Computed properties of GeHfO4 (P312)

This crystal was built from GeSiO4 (P63; itself made from SiO2 by substitution) by rearranging the Si and Ge atoms into a pattern of space group P312, then replacing Si by Hf.

How was it computed?
r2SCAN: meta-GGA DFT (VASP), gave the structure
PBE0: hybrid DFT (VASP), at the r2SCAN geometry

Computing times, on virtual CPUs of a shared Intel Xeon server
Method | k-points | One run
r2SCAN (VASP) | 5×5×3 | not given
r2SCAN (GPAW) | 5×5×3 | 11 min on 8 CPUs
LAK (VASP) | 5×5×3 | not given
PBE0 (VASP) | 3×3×2 | not given
One run is the wall time to compute the 12-atom cell from scratch, at fixed geometry with those k-points, plus any analysis of its bands, orbitals and charges, which differs between methods.

A machine-learned potential finds that this structure, once disturbed, distorts and gains at least 10 meV per atom. The relaxed crystal lies within 0.1 Å of the higher symmetry P-6m2. In a test of crystals so near a higher symmetry, about one in twenty had stopped over 1 meV per atom short of its minimum.

Where are the atoms?
The crystal is trigonal (P312). Its primitive cell in extended XYZ format, in Å:
12
Lattice="5.9866 0 0 -2.9933 5.1846 0 0 0 9.698" pbc="T T T"
O -1.455 2.567 0.111
O 1.334 2.567 4.71
O -0.018 5.057 4.71
O 1.377 2.641 0.111
O -1.498 2.641 4.71
O 2.933 1.693 7.26
O -0.06 3.421 2.411
O -0.103 5.057 0.111
Hf 2.933 1.693 9.19
Hf 2.933 1.693 5.329
Ge -0.06 3.421 4.135
Ge -0.06 3.421 0.686

What does the calculation predict?
Property | Method and value
Band gap (eV) | r2SCAN gives 5.06, PBE0 gives 6.86
Formation energy (eV/atom) | r2SCAN gives −2.647
Volume per atom (Å³) | r2SCAN gives 25.08
Harmonic-mean electron mass (m_e) | r2SCAN gives 0.687

In r2SCAN the gap is direct; the valence edge is mainly O p; the conduction edge is mainly O s and Ge s. The machine-learned potential MACE-MPA-0+D3(BJ) disagrees on the volume per atom, giving 22.90 Å³.

What has been measured?
A sample of this composition has been made, with a cell that fits I41/a (quoted by Shwetha et al., 2014).

What is known of its stability?
At 0 K, PBEsol in the program VASP finds it unstable, with imaginary vibration at the zone centre (down to 80i cm⁻¹).